Relaxed structures: Cd2Zn2SSe3

In Cd2Zn2SSe3, every Cd atom was replaced by Mg or Hg. Each began in the structure of Cd2Zn2SSe3, and the atoms and the lattice relaxed within its symmetry.

Cd2Zn2SSe3 (R3m), relaxed in optPBE-vdW (VASP):
{"group": "R3m", "cell": {"a": 4.169, "c": 41.501}, "sites": [["Cd", "3a", 0, 0, 0.2563], ["Cd", "3a", 0, 0, 0.4989], ["S", "3a", 0, 0, 0.3182], ["Se", "3a", 0, 0, 0.0607], ["Se", "3a", 0, 0, 0.5631], ["Se", "3a", 0, 0, 0.806], ["Zn", "3a", 0, 0, 0.0007], ["Zn", "3a", 0, 0, 0.7462]]}

Cd2Zn2SSe3 (R3m), relaxed in LDA+U (VASP):
{"group": "R3m", "cell": {"a": 4.016, "c": 40.118}, "sites": [["Cd", "3a", 0, 0, 0.5012], ["Cd", "3a", 0, 0, 0.7431], ["S", "3a", 0, 0, 0.681], ["Se", "3a", 0, 0, 0.1948], ["Se", "3a", 0, 0, 0.437], ["Se", "3a", 0, 0, 0.9394], ["Zn", "3a", 0, 0, 0.2543], ["Zn", "3a", 0, 0, 0.9992]]}

Cd2Zn2SSe3 (R3m), relaxed in r2SCAN+D3(BJ)+SOC (our DFT code):
{"group": "R3m", "cell": {"a": 4.076, "c": 40.724}, "sites": [["Cd", "3a", 0, 0, 0.2565], ["Cd", "3a", 0, 0, 0.4989], ["S", "3a", 0, 0, 0.3184], ["Se", "3a", 0, 0, 0.0607], ["Se", "3a", 0, 0, 0.563], ["Se", "3a", 0, 0, 0.8057], ["Zn", "3a", 0, 0, 0.0008], ["Zn", "3a", 0, 0, 0.746]]}

Cd2Zn2SSe3 (R3m), relaxed in HISS+SOC (our DFT code):
{"group": "R3m", "cell": {"a": 4.096, "c": 40.735}, "sites": [["Cd", "3a", 0, 0, 0.5012], ["Cd", "3a", 0, 0, 0.744], ["S", "3a", 0, 0, 0.6821], ["Se", "3a", 0, 0, 0.1937], ["Se", "3a", 0, 0, 0.4369], ["Se", "3a", 0, 0, 0.9392], ["Zn", "3a", 0, 0, 0.2537], ["Zn", "3a", 0, 0, 0.9993]]}

Mg2Zn2SSe3 (R3m), relaxed in LDA+U (VASP):
{"group": "R3m", "cell": {"a": 3.965, "c": 39.403}, "sites": [["Mg", "3a", 0, 0, 0.5009], ["Mg", "3a", 0, 0, 0.7447], ["S", "3a", 0, 0, 0.6831], ["Se", "3a", 0, 0, 0.1924], ["Se", "3a", 0, 0, 0.4365], ["Se", "3a", 0, 0, 0.9393], ["Zn", "3a", 0, 0, 0.0001], ["Zn", "3a", 0, 0, 0.253]]}

Mg2Zn2SSe3 (R3m), relaxed in r2SCAN+D3(BJ)+SOC (our DFT code):
{"group": "R3m", "cell": {"a": 4.022, "c": 39.726}, "sites": [["Mg", "3a", 0, 0, 0.2545], ["Mg", "3a", 0, 0, 0.4994], ["S", "3a", 0, 0, 0.3159], ["Se", "3a", 0, 0, 0.0608], ["Se", "3a", 0, 0, 0.5636], ["Se", "3a", 0, 0, 0.8088], ["Zn", "3a", 0, 0, 0.7475], ["Zn", "3a", 0, 0, 0.9995]]}

Mg2Zn2SSe3 (R3m), relaxed in HISS+SOC (our DFT code):
{"group": "R3m", "cell": {"a": 4.039, "c": 39.907}, "sites": [["Mg", "3a", 0, 0, 0.2545], ["Mg", "3a", 0, 0, 0.4994], ["S", "3a", 0, 0, 0.3157], ["Se", "3a", 0, 0, 0.0608], ["Se", "3a", 0, 0, 0.5636], ["Se", "3a", 0, 0, 0.8089], ["Zn", "3a", 0, 0, 0.7476], ["Zn", "3a", 0, 0, 0.9995]]}

Hg2Zn2SSe3 (R3m), relaxed in optPBE-vdW (VASP):
{"group": "R3m", "cell": {"a": 4.184, "c": 41.965}, "sites": [["Hg", "3a", 0, 0, 0.2574], ["Hg", "3a", 0, 0, 0.4991], ["S", "3a", 0, 0, 0.319], ["Se", "3a", 0, 0, 0.0604], ["Se", "3a", 0, 0, 0.5627], ["Se", "3a", 0, 0, 0.8047], ["Zn", "3a", 0, 0, 0.001], ["Zn", "3a", 0, 0, 0.7456]]}

Hg2Zn2SSe3 (R3m), relaxed in LDA+U (VASP):
{"group": "R3m", "cell": {"a": 4.031, "c": 40.454}, "sites": [["Hg", "3a", 0, 0, 0.501], ["Hg", "3a", 0, 0, 0.742], ["S", "3a", 0, 0, 0.6804], ["Se", "3a", 0, 0, 0.1959], ["Se", "3a", 0, 0, 0.4373], ["Se", "3a", 0, 0, 0.9396], ["Zn", "3a", 0, 0, 0.2548], ["Zn", "3a", 0, 0, 0.999]]}

Hg2Zn2SSe3 (R3m), relaxed in r2SCAN+D3(BJ)+SOC (our DFT code):
{"group": "R3m", "cell": {"a": 4.079, "c": 40.914}, "sites": [["Hg", "3a", 0, 0, 0.2574], ["Hg", "3a", 0, 0, 0.4993], ["S", "3a", 0, 0, 0.3187], ["Se", "3a", 0, 0, 0.0604], ["Se", "3a", 0, 0, 0.5627], ["Se", "3a", 0, 0, 0.805], ["Zn", "3a", 0, 0, 0.0008], ["Zn", "3a", 0, 0, 0.7457]]}

Hg2Zn2SSe3 (R3m), relaxed in HISS+SOC (our DFT code):
{"group": "R3m", "cell": {"a": 4.101, "c": 40.727}, "sites": [["Hg", "3a", 0, 0, 0.5009], ["Hg", "3a", 0, 0, 0.7436], ["S", "3a", 0, 0, 0.682], ["Se", "3a", 0, 0, 0.1939], ["Se", "3a", 0, 0, 0.437], ["Se", "3a", 0, 0, 0.9393], ["Zn", "3a", 0, 0, 0.2538], ["Zn", "3a", 0, 0, 0.9995]]}

Mg2Zn2SSe3 (R3m), held on the lattice of Cd2Zn2SSe3, relaxed in LDA+U (VASP):
{"group": "R3m", "cell": {"a": 4.016, "c": 40.118}, "sites": [["Mg", "3a", 0, 0, 0.501], ["Mg", "3a", 0, 0, 0.7448], ["S", "3a", 0, 0, 0.6833], ["Se", "3a", 0, 0, 0.1925], ["Se", "3a", 0, 0, 0.4366], ["Se", "3a", 0, 0, 0.9393], ["Zn", "3a", 0, 0, 0.2529], ["Zn", "3a", 0, 0, 0.9998]]}

Mg2Zn2SSe3 (R3m), held on the lattice of Cd2Zn2SSe3, relaxed in r2SCAN+D3(BJ)+SOC (our DFT code):
{"group": "R3m", "cell": {"a": 4.076, "c": 40.725}, "sites": [["Mg", "3a", 0, 0, 0.5007], ["Mg", "3a", 0, 0, 0.7455], ["S", "3a", 0, 0, 0.6843], ["Se", "3a", 0, 0, 0.1914], ["Se", "3a", 0, 0, 0.4366], ["Se", "3a", 0, 0, 0.9392], ["Zn", "3a", 0, 0, 0.0001], ["Zn", "3a", 0, 0, 0.2523]]}

Mg2Zn2SSe3 (R3m), held on the lattice of Cd2Zn2SSe3, relaxed in HISS+SOC (our DFT code):
{"group": "R3m", "cell": {"a": 4.096, "c": 40.734}, "sites": [["Mg", "3a", 0, 0, 0.5007], ["Mg", "3a", 0, 0, 0.7456], ["S", "3a", 0, 0, 0.6844], ["Se", "3a", 0, 0, 0.1912], ["Se", "3a", 0, 0, 0.4365], ["Se", "3a", 0, 0, 0.9392], ["Zn", "3a", 0, 0, 0.0001], ["Zn", "3a", 0, 0, 0.2523]]}
